Relaxed structures: ScIn2Al2N5

In ScIn2Al2N5, every N atom was replaced by As or Sb. Each began in the structure of ScIn2Al2N5, and the atoms and the lattice relaxed within its symmetry.

ScIn2Al2N5 (R3m), relaxed in r2SCAN (VASP):
{"group": "R3m", "cell": {"a": 3.335, "c": 82.738}, "sites": [["Al", "3a", 0, 0, 0.3023], ["Al", "3a", 0, 0, 0.4972], ["Al", "3a", 0, 0, 0.8009], ["Al", "3a", 0, 0, 0.9987], ["In", "3a", 0, 0, 0.1014], ["In", "3a", 0, 0, 0.197], ["In", "3a", 0, 0, 0.6029], ["In", "3a", 0, 0, 0.9], ["N", "3a", 0, 0, 0.0753], ["N", "3a", 0, 0, 0.1705], ["N", "3a", 0, 0, 0.2798], ["N", "3a", 0, 0, 0.3741], ["N", "3a", 0, 0, 0.4744], ["N", "3a", 0, 0, 0.577], ["N", "3a", 0, 0, 0.6724], ["N", "3a", 0, 0, 0.7784], ["N", "3a", 0, 0, 0.8741], ["N", "3a", 0, 0, 0.9759], ["Sc", "3a", 0, 0, 0.3996], ["Sc", "3a", 0, 0, 0.6981]]}

ScIn2Al2N5 (R3m), relaxed in PBEsol (VASP):
{"group": "R3m", "cell": {"a": 3.329, "c": 82.469}, "sites": [["Al", "3a", 0, 0, 0.3025], ["Al", "3a", 0, 0, 0.4973], ["Al", "3a", 0, 0, 0.8008], ["Al", "3a", 0, 0, 0.9989], ["In", "3a", 0, 0, 0.1012], ["In", "3a", 0, 0, 0.197], ["In", "3a", 0, 0, 0.6029], ["In", "3a", 0, 0, 0.9], ["N", "3a", 0, 0, 0.0751], ["N", "3a", 0, 0, 0.1705], ["N", "3a", 0, 0, 0.2798], ["N", "3a", 0, 0, 0.3741], ["N", "3a", 0, 0, 0.4743], ["N", "3a", 0, 0, 0.577], ["N", "3a", 0, 0, 0.6726], ["N", "3a", 0, 0, 0.7781], ["N", "3a", 0, 0, 0.8741], ["N", "3a", 0, 0, 0.976], ["Sc", "3a", 0, 0, 0.3995], ["Sc", "3a", 0, 0, 0.6983]]}

ScIn2Al2As5 (R3m), relaxed in PBEsol (VASP):
{"group": "R3m", "cell": {"a": 4.175, "c": 103.069}, "sites": [["Al", "3a", 0, 0, 0.0013], ["Al", "3a", 0, 0, 0.1988], ["Al", "3a", 0, 0, 0.501], ["Al", "3a", 0, 0, 0.699], ["As", "3a", 0, 0, 0.0252], ["As", "3a", 0, 0, 0.1256], ["As", "3a", 0, 0, 0.2226], ["As", "3a", 0, 0, 0.3272], ["As", "3a", 0, 0, 0.4242], ["As", "3a", 0, 0, 0.525], ["As", "3a", 0, 0, 0.6255], ["As", "3a", 0, 0, 0.7228], ["As", "3a", 0, 0, 0.8272], ["As", "3a", 0, 0, 0.924], ["In", "3a", 0, 0, 0.1001], ["In", "3a", 0, 0, 0.3988], ["In", "3a", 0, 0, 0.8016], ["In", "3a", 0, 0, 0.8985], ["Sc", "3a", 0, 0, 0.3015], ["Sc", "3a", 0, 0, 0.6]]}

ScIn2Al2Sb5 (R3m), relaxed in PBEsol (VASP):
{"group": "R3m", "cell": {"a": 4.498, "c": 111.255}, "sites": [["Al", "3a", 0, 0, 0.3004], ["Al", "3a", 0, 0, 0.4994], ["Al", "3a", 0, 0, 0.8013], ["Al", "3a", 0, 0, 0.9985], ["In", "3a", 0, 0, 0.1017], ["In", "3a", 0, 0, 0.1988], ["In", "3a", 0, 0, 0.6008], ["In", "3a", 0, 0, 0.8998], ["Sb", "3a", 0, 0, 0.0764], ["Sb", "3a", 0, 0, 0.1734], ["Sb", "3a", 0, 0, 0.2765], ["Sb", "3a", 0, 0, 0.3746], ["Sb", "3a", 0, 0, 0.4753], ["Sb", "3a", 0, 0, 0.5755], ["Sb", "3a", 0, 0, 0.6727], ["Sb", "3a", 0, 0, 0.7774], ["Sb", "3a", 0, 0, 0.8745], ["Sb", "3a", 0, 0, 0.9744], ["Sc", "3a", 0, 0, 0.4001], ["Sc", "3a", 0, 0, 0.6984]]}
